Relaxed structures: LaAgO

In LaAgO, every O atom was replaced by C, N or S. Each began in the structure of LaAgO, and the atoms and the lattice relaxed within its symmetry.

LaAgO (P4/nmm), relaxed in r2SCAN (VASP):
{"group": "P4/nmm", "origin": 2, "cell": {"a": 4.037, "c": 7.846}, "sites": [["Ag", "2c", 0.25, 0.25, 0.5647], ["La", "2c", 0.25, 0.25, 0.1567], ["O", "2a", 0.25, 0.75, 0]]}

LaAgO (P4/nmm), relaxed in PBEsol (VASP):
{"group": "P4/nmm", "origin": 2, "cell": {"a": 3.988, "c": 7.741}, "sites": [["Ag", "2c", 0.25, 0.25, 0.5627], ["La", "2c", 0.25, 0.25, 0.1588], ["O", "2a", 0.25, 0.75, 0]]}

LaAgO (P4/nmm), relaxed in LDA (GPAW):
{"group": "P4/nmm", "origin": 2, "cell": {"a": 3.945, "c": 7.669}, "sites": [["Ag", "2c", 0.25, 0.25, 0.5612], ["La", "2c", 0.25, 0.25, 0.1611], ["O", "2a", 0.25, 0.75, 0]]}

LaAgO (P4/nmm), relaxed in r2SCAN+D3(BJ) (VASP):
{"group": "P4/nmm", "origin": 2, "cell": {"a": 4.016, "c": 7.771}, "sites": [["Ag", "2c", 0.25, 0.25, 0.5657], ["La", "2c", 0.25, 0.25, 0.1585], ["O", "2a", 0.25, 0.75, 0]]}

LaAgO (P4/nmm), relaxed in mBEEF (VASP):
{"group": "P4/nmm", "origin": 2, "cell": {"a": 4.041, "c": 7.913}, "sites": [["Ag", "2c", 0.25, 0.25, 0.5626], ["La", "2c", 0.25, 0.25, 0.1534], ["O", "2a", 0.25, 0.75, 0]]}

LaAgO (P4/nmm), relaxed in WC (SIESTA):
{"group": "P4/nmm", "origin": 2, "cell": {"a": 3.979, "c": 7.761}, "sites": [["Ag", "2c", 0.25, 0.25, 0.5658], ["La", "2c", 0.25, 0.25, 0.1605], ["O", "2a", 0.25, 0.75, 0]]}

LaAgC (P4/nmm), unstable to distortion according to a learned potential, relaxed in PBEsol (VASP):
{"group": "P4/nmm", "origin": 2, "cell": {"a": 3.834, "c": 8.579}, "sites": [["Ag", "2c", 0.25, 0.25, 0.5427], ["C", "2a", 0.25, 0.75, 0], ["La", "2c", 0.25, 0.25, 0.1719]]}

LaAgC (P4/nmm), unstable to distortion according to a learned potential, relaxed in mBEEF (VASP):
{"group": "P4/nmm", "origin": 2, "cell": {"a": 3.954, "c": 8.847}, "sites": [["Ag", "2c", 0.25, 0.25, 0.5268], ["C", "2a", 0.25, 0.75, 0], ["La", "2c", 0.25, 0.25, 0.1577]]}

LaAgN (P4/nmm), unstable to distortion according to a learned potential, relaxed in r2SCAN (VASP):
{"group": "P4/nmm", "origin": 2, "cell": {"a": 4.11, "c": 8.335}, "sites": [["Ag", "2c", 0.25, 0.25, 0.5274], ["La", "2c", 0.25, 0.25, 0.1365], ["N", "2a", 0.25, 0.75, 0]]}

LaAgN (P4/nmm), unstable to distortion according to a learned potential, relaxed in PBEsol (VASP):
{"group": "P4/nmm", "origin": 2, "cell": {"a": 4.029, "c": 8.214}, "sites": [["Ag", "2c", 0.25, 0.25, 0.5296], ["La", "2c", 0.25, 0.25, 0.1418], ["N", "2a", 0.25, 0.75, 0]]}

LaAgN (P4/nmm), unstable to distortion according to a learned potential, relaxed in mBEEF (VASP):
{"group": "P4/nmm", "origin": 2, "cell": {"a": 4.116, "c": 8.686}, "sites": [["Ag", "2c", 0.25, 0.25, 0.5183], ["La", "2c", 0.25, 0.25, 0.1268], ["N", "2a", 0.25, 0.75, 0]]}

LaAgS (P4/nmm), unstable to distortion according to a learned potential, relaxed in PBEsol (VASP):
{"group": "P4/nmm", "origin": 2, "cell": {"a": 4.768, "c": 6.693}, "sites": [["Ag", "2c", 0.25, 0.25, 0.6878], ["La", "2c", 0.25, 0.25, 0.2239], ["S", "2a", 0.25, 0.75, 0]]}

LaAgS (P4/nmm), unstable to distortion according to a learned potential, relaxed in r2SCAN+D3(BJ) (VASP):
{"group": "P4/nmm", "origin": 2, "cell": {"a": 4.824, "c": 6.861}, "sites": [["Ag", "2c", 0.25, 0.25, 0.6651], ["La", "2c", 0.25, 0.25, 0.215], ["S", "2a", 0.25, 0.75, 0]]}

LaAgS (P4/nmm), unstable to distortion according to a learned potential, relaxed in mBEEF (VASP):
{"group": "P4/nmm", "origin": 2, "cell": {"a": 4.856, "c": 7.418}, "sites": [["Ag", "2c", 0.25, 0.25, 0.6038], ["La", "2c", 0.25, 0.25, 0.1905], ["S", "2a", 0.25, 0.75, 0]]}

LaAgS (P4/nmm), unstable to distortion according to a learned potential, relaxed in WC (SIESTA):
{"group": "P4/nmm", "origin": 2, "cell": {"a": 4.749, "c": 6.611}, "sites": [["Ag", "2c", 0.25, 0.25, 0.718], ["La", "2c", 0.25, 0.25, 0.2421], ["S", "2a", 0.25, 0.75, 0]]}

LaAgC (P4/nmm), held on the lattice of LaAgO, relaxed in r2SCAN (VASP):
{"group": "P4/nmm", "origin": 2, "cell": {"a": 4.044, "c": 7.808}, "sites": [["Ag", "2c", 0.25, 0.25, 0.5577], ["C", "2a", 0.25, 0.75, 0], ["La", "2c", 0.25, 0.25, 0.1716]]}

LaAgC (P4/nmm), held on the lattice of LaAgO, relaxed in PBEsol (VASP):
{"group": "P4/nmm", "origin": 2, "cell": {"a": 3.994, "c": 7.71}, "sites": [["Ag", "2c", 0.25, 0.25, 0.5598], ["C", "2a", 0.25, 0.75, 0], ["La", "2c", 0.25, 0.25, 0.1738]]}

LaAgC (P4/nmm), held on the lattice of LaAgO, relaxed in mBEEF (VASP):
{"group": "P4/nmm", "origin": 2, "cell": {"a": 4.046, "c": 7.884}, "sites": [["Ag", "2c", 0.25, 0.25, 0.5494], ["C", "2a", 0.25, 0.75, 0], ["La", "2c", 0.25, 0.25, 0.1658]]}
